Monoclinic Ti4B2SnPb from first principles

Ti4B2SnPb was built from Ti2CSn (R-3m) by replacing 50% of the Sn by Pb in an ordered pattern, then replacing C by B.

Method
We optimised the atoms and lattice with plane-wave r2SCAN in our DFT code, keeping the symmetry. For comparison we relaxed it with the hybrid HSE06 (our DFT code), PBEsol (our DFT code) and the machine-learned potential MACE-MPA-0.

Computing times, on virtual CPUs of a shared AMD EPYC server
Method | k-points | One run
r2SCAN (our DFT code) | 11×7×5 | 69 s on 1 CPU
r2SCAN (GPAW) | 11×7×5 | not given
PBEsol (our DFT code) | 11×7×5 | 48 s on 1 CPU
MS0 (VASP) | 11×7×5 | not given
HSE06 (our DFT code) | 9×6×4 | 60 s on 4 CPUs
MACE-MPA-0 | n/a | under 1 s on 1 CPU
PBEsol+DMFT (w2dynamics) | 10×6×6 | not given
One run is the wall time to compute the 8-atom cell from scratch, at fixed geometry with those k-points, plus any analysis of its bands, orbitals and charges, which differs between methods. DMFT's k-points and times are for primitive cells, which can have fewer atoms, and one run covers its bands and all the iterations of its loop.

HSE06 tends to make a metal's bands too wide and its moments too large, so a GGA is often nearer to measurement. The density of states is a broadened average over interpolated bands, and can be 20% or more from the value at the Fermi level itself.

Properties
Property | Method and value
Formation energy (eV/atom) | r2SCAN gives −0.490, HSE06 gives −0.508, PBEsol gives −0.469, MACE-MPA-0 gives −0.404
Volume per atom (Å³) | r2SCAN gives 16.39, HSE06 gives 16.17, PBEsol gives 15.98, MACE-MPA-0 gives 16.40
Bulk modulus (GPa) | HSE06 gives 119, PBEsol gives 116, MACE-MPA-0 gives 104
Density of states at E_F (states/eV per atom) | r2SCAN gives 0.34, HSE06 gives 0.22, PBEsol gives 0.36
Shear modulus (GPa) | HSE06 gives 76, PBEsol gives 74, MACE-MPA-0 gives 50
Debye temperature from elasticity (K) | HSE06 gives 431, PBEsol gives 425, MACE-MPA-0 gives 354

It has no band gap in r2SCAN, and the states at the Fermi level are mainly Ti d. It has none in HSE06 either. Dynamical mean-field theory (PBEsol+DMFT in w2dynamics; U = 3.7 eV and J = 0.57 eV on Ti d) describes the paramagnet at 600 K. Such results depend on U and J. The paramagnet is a Fermi liquid. It has a mass enhancement of 1.1 and no large unscreened d moment.

Stability
At 0 K, PBEsol finds no imaginary vibration at the zone centre.

Structure
Monoclinic, P2/m (No. 10), with a = 5.674 Å, b = 3.271 Å, c = 7.317 Å, β = 105.0°
B 1f (0, 1/2, 1/2), 1g (1/2, 0, 1/2)
Ti 2m (0.223, 0, 0.664), 2n (0.280, 1/2, 0.338)
Pb 1a (0, 0, 0)
Sn 1e (1/2, 1/2, 0)